Relaxed structures: CdZn5S4Te2

In CdZn5S4Te2, one Te atom in 8 (site 1 of 2) was replaced by Se or Bi. All runs used one cell of 48 atoms, in which the atoms and the lattice relaxed.

CdZn5S4Te2 (P3m1), relaxed in r2SCAN:
{"group": "P3m1", "cell": {"a": 4.041, "c": 19.894}, "sites": [["Cd", "1c", "2/3", "1/3", 0.01], ["S", "1a", 0, 0, 0.0572], ["S", "1a", 0, 0, 0.3599], ["S", "1c", "2/3", "1/3", 0.2081], ["S", "1c", "2/3", "1/3", 0.882], ["Te", "1a", 0, 0, 0.7152], ["Te", "1c", "2/3", "1/3", 0.5306], ["Zn", "1a", 0, 0, 0.1745], ["Zn", "1a", 0, 0, 0.4767], ["Zn", "1a", 0, 0, 0.8481], ["Zn", "1c", "2/3", "1/3", 0.3258], ["Zn", "1c", "2/3", "1/3", 0.6619]]}

CdZn5S4Te2 (P3m1), relaxed in PBEsol:
{"group": "P3m1", "cell": {"a": 4.009, "c": 19.758}, "sites": [["Cd", "1c", "2/3", "1/3", 0.0098], ["S", "1b", "1/3", "2/3", 0.0569], ["S", "1b", "1/3", "2/3", 0.3596], ["S", "1c", "2/3", "1/3", 0.2079], ["S", "1c", "2/3", "1/3", 0.8822], ["Te", "1b", "1/3", "2/3", 0.7157], ["Te", "1c", "2/3", "1/3", 0.5308], ["Zn", "1b", "1/3", "2/3", 0.1744], ["Zn", "1b", "1/3", "2/3", 0.4765], ["Zn", "1b", "1/3", "2/3", 0.8486], ["Zn", "1c", "2/3", "1/3", 0.3258], ["Zn", "1c", "2/3", "1/3", 0.6619]]}

CdZn5S4Te2 (P3m1), relaxed in r2SCAN+rVV10:
{"group": "P3m1", "cell": {"a": 4.02, "c": 19.82}, "sites": [["Cd", "1c", "2/3", "1/3", 0.9902], ["S", "1a", 0, 0, 0.6402], ["S", "1a", 0, 0, 0.9427], ["S", "1c", "2/3", "1/3", 0.1181], ["S", "1c", "2/3", "1/3", 0.7919], ["Te", "1a", 0, 0, 0.2846], ["Te", "1c", "2/3", "1/3", 0.4693], ["Zn", "1a", 0, 0, 0.1518], ["Zn", "1a", 0, 0, 0.5234], ["Zn", "1a", 0, 0, 0.8253], ["Zn", "1c", "2/3", "1/3", 0.3382], ["Zn", "1c", "2/3", "1/3", 0.6742]]}

Se substituting for Te (site 1 of 2) in CdZn5S4Te2 (P3m1), 1 in 8, relaxed in r2SCAN:
{"group": "P3m1", "cell": {"a": 8.051, "c": 19.835}, "sites": [["Cd", "1b", "1/3", "2/3", 0.9896], ["Cd", "3d", 0.3316, 0.1658, 0.9921], ["S", "1a", 0, 0, 0.6402], ["S", "1a", 0, 0, 0.9431], ["S", "1b", "1/3", "2/3", 0.1177], ["S", "1b", "1/3", "2/3", 0.7918], ["S", "3d", 0.3309, 0.1654, 0.1204], ["S", "3d", 0.3335, 0.1668, 0.7918], ["S", "3d", 0.5003, 0.0006, 0.639], ["S", "3d", 0.5009, 0.0017, 0.9436], ["Se", "1a", 0, 0, 0.285], ["Te", "1b", "1/3", "2/3", 0.4694], ["Te", "3d", 0.3311, 0.1655, 0.4671], ["Te", "3d", 0.5001, 0.0001, 0.2851], ["Zn", "1a", 0, 0, 0.1582], ["Zn", "1a", 0, 0, 0.5235], ["Zn", "1a", 0, 0, 0.8255], ["Zn", "1b", "1/3", "2/3", 0.3384], ["Zn", "1b", "1/3", "2/3", 0.6736], ["Zn", "3d", 0.0015, 0.5008, 0.1527], ["Zn", "3d", 0.3184, 0.1592, 0.3347], ["Zn", "3d", 0.334, 0.167, 0.6739], ["Zn", "3d", 0.5002, 0.0004, 0.826], ["Zn", "3d", 0.501, 0.002, 0.5217]]}

Se substituting for Te (site 1 of 2) in CdZn5S4Te2 (P3m1), 1 in 8, relaxed in PBEsol:
{"group": "P3m1", "cell": {"a": 7.99, "c": 19.7}, "sites": [["Cd", "1b", "1/3", "2/3", 0.9898], ["Cd", "3d", 0.3316, 0.1658, 0.9922], ["S", "1a", 0, 0, 0.6405], ["S", "1a", 0, 0, 0.9433], ["S", "1b", "1/3", "2/3", 0.1176], ["S", "1b", "1/3", "2/3", 0.792], ["S", "3d", 0.331, 0.1655, 0.1203], ["S", "3d", 0.3335, 0.1668, 0.7921], ["S", "3d", 0.5003, 0.0006, 0.6392], ["S", "3d", 0.5009, 0.0017, 0.9439], ["Se", "1a", 0, 0, 0.2845], ["Te", "1b", "1/3", "2/3", 0.4692], ["Te", "3d", 0.3309, 0.1654, 0.4668], ["Te", "3d", 0.5002, 0.0003, 0.2847], ["Zn", "1a", 0, 0, 0.1577], ["Zn", "1a", 0, 0, 0.5239], ["Zn", "1a", 0, 0, 0.8255], ["Zn", "1b", "1/3", "2/3", 0.3384], ["Zn", "1b", "1/3", "2/3", 0.6735], ["Zn", "3d", 0.0015, 0.5007, 0.1522], ["Zn", "3d", 0.3182, 0.1591, 0.3346], ["Zn", "3d", 0.334, 0.167, 0.6739], ["Zn", "3d", 0.5002, 0.0004, 0.8261], ["Zn", "3d", 0.5011, 0.0021, 0.5219]]}

Se substituting for Te (site 1 of 2) in CdZn5S4Te2 (P3m1), 1 in 8, relaxed in r2SCAN+rVV10:
{"group": "P3m1", "cell": {"a": 8.01, "c": 19.761}, "sites": [["Cd", "1b", "1/3", "2/3", 0.9897], ["Cd", "3d", 0.3315, 0.1658, 0.9924], ["S", "1a", 0, 0, 0.6403], ["S", "1a", 0, 0, 0.9429], ["S", "1b", "1/3", "2/3", 0.1177], ["S", "1b", "1/3", "2/3", 0.7918], ["S", "3d", 0.3308, 0.1654, 0.1206], ["S", "3d", 0.3335, 0.1668, 0.7919], ["S", "3d", 0.5003, 0.0006, 0.6391], ["S", "3d", 0.501, 0.0019, 0.9435], ["Se", "1a", 0, 0, 0.2848], ["Te", "1b", "1/3", "2/3", 0.4693], ["Te", "3d", 0.331, 0.1655, 0.4669], ["Te", "3d", 0.5001, 0.0001, 0.2849], ["Zn", "1a", 0, 0, 0.1583], ["Zn", "1a", 0, 0, 0.5237], ["Zn", "1a", 0, 0, 0.8253], ["Zn", "1b", "1/3", "2/3", 0.3386], ["Zn", "1b", "1/3", "2/3", 0.6735], ["Zn", "3d", 0.0016, 0.5008, 0.1526], ["Zn", "3d", 0.3183, 0.1592, 0.3347], ["Zn", "3d", 0.334, 0.167, 0.6738], ["Zn", "3d", 0.5002, 0.0004, 0.8258], ["Zn", "3d", 0.5011, 0.0021, 0.5219]]}

Bi substituting for Te (site 1 of 2) in CdZn5S4Te2 (P3m1), 1 in 8, spin-polarized, relaxed in r2SCAN:
{"group": "P3m1", "cell": {"a": 8.055, "c": 20.036}, "sites": [["Bi", "1a", 0, 0, 0.282], ["Cd", "1b", "1/3", "2/3", 0.9909], ["Cd", "3d", 0.3348, 0.1674, 0.9888], ["S", "1a", 0, 0, 0.6402], ["S", "1a", 0, 0, 0.9421], ["S", "1b", "1/3", "2/3", 0.1181], ["S", "1b", "1/3", "2/3", 0.7917], ["S", "3d", 0.0007, 0.5003, 0.6408], ["S", "3d", 0.0016, 0.5008, 0.9416], ["S", "3d", 0.3333, 0.1666, 0.7916], ["S", "3d", 0.336, 0.168, 0.1156], ["Te", "1b", "1/3", "2/3", 0.4686], ["Te", "3d", 0.3352, 0.1676, 0.4712], ["Te", "3d", 0.5011, 0.0023, 0.2844], ["Zn", "1a", 0, 0, 0.15], ["Zn", "1a", 0, 0, 0.5241], ["Zn", "1a", 0, 0, 0.8258], ["Zn", "1b", "1/3", "2/3", 0.3372], ["Zn", "1b", "1/3", "2/3", 0.6752], ["Zn", "3d", 0.0004, 0.5002, 0.8253], ["Zn", "3d", 0.0024, 0.5012, 0.525], ["Zn", "3d", 0.3329, 0.1665, 0.6748], ["Zn", "3d", 0.3333, 0.1666, 0.3416], ["Zn", "3d", 0.5012, 0.0025, 0.1506]]}

Bi substituting for Te (site 1 of 2) in CdZn5S4Te2 (P3m1), 1 in 8, spin-polarized, relaxed in PBEsol:
{"group": "P3m1", "cell": {"a": 7.987, "c": 19.933}, "sites": [["Bi", "1a", 0, 0, 0.2807], ["Cd", "1b", "1/3", "2/3", 0.991], ["Cd", "3d", 0.335, 0.1675, 0.9889], ["S", "1a", 0, 0, 0.6404], ["S", "1a", 0, 0, 0.9423], ["S", "1b", "1/3", "2/3", 0.118], ["S", "1b", "1/3", "2/3", 0.7919], ["S", "3d", 0.0007, 0.5004, 0.6411], ["S", "3d", 0.0017, 0.5008, 0.9418], ["S", "3d", 0.3333, 0.1666, 0.7918], ["S", "3d", 0.3357, 0.1679, 0.1153], ["Te", "1b", "1/3", "2/3", 0.4681], ["Te", "3d", 0.3355, 0.1677, 0.4712], ["Te", "3d", 0.5013, 0.0027, 0.2838], ["Zn", "1a", 0, 0, 0.1481], ["Zn", "1a", 0, 0, 0.5247], ["Zn", "1a", 0, 0, 0.8259], ["Zn", "1b", "1/3", "2/3", 0.3372], ["Zn", "1b", "1/3", "2/3", 0.6754], ["Zn", "3d", 0.0003, 0.5002, 0.8254], ["Zn", "3d", 0.003, 0.5015, 0.5257], ["Zn", "3d", 0.3329, 0.1664, 0.675], ["Zn", "3d", 0.3333, 0.1667, 0.3421], ["Zn", "3d", 0.5011, 0.0021, 0.1498]]}

Bi substituting for Te (site 1 of 2) in CdZn5S4Te2 (P3m1), 1 in 8, spin-polarized, relaxed in r2SCAN+rVV10:
{"group": "P3m1", "cell": {"a": 8.013, "c": 19.966}, "sites": [["Bi", "1a", 0, 0, 0.2815], ["Cd", "1b", "1/3", "2/3", 0.9913], ["Cd", "3d", 0.335, 0.1675, 0.989], ["S", "1a", 0, 0, 0.6403], ["S", "1a", 0, 0, 0.942], ["S", "1b", "1/3", "2/3", 0.1184], ["S", "1b", "1/3", "2/3", 0.7917], ["S", "3d", 0.0007, 0.5003, 0.6408], ["S", "3d", 0.0018, 0.5009, 0.9415], ["S", "3d", 0.3333, 0.1666, 0.7916], ["S", "3d", 0.3359, 0.1679, 0.1157], ["Te", "1b", "1/3", "2/3", 0.4683], ["Te", "3d", 0.3352, 0.1676, 0.4711], ["Te", "3d", 0.5013, 0.0025, 0.2842], ["Zn", "1a", 0, 0, 0.1496], ["Zn", "1a", 0, 0, 0.5242], ["Zn", "1a", 0, 0, 0.8257], ["Zn", "1b", "1/3", "2/3", 0.3372], ["Zn", "1b", "1/3", "2/3", 0.6751], ["Zn", "3d", 0.0004, 0.5002, 0.8252], ["Zn", "3d", 0.0026, 0.5013, 0.5252], ["Zn", "3d", 0.3329, 0.1664, 0.3417], ["Zn", "3d", 0.3329, 0.1665, 0.6748], ["Zn", "3d", 0.5012, 0.0024, 0.1507]]}
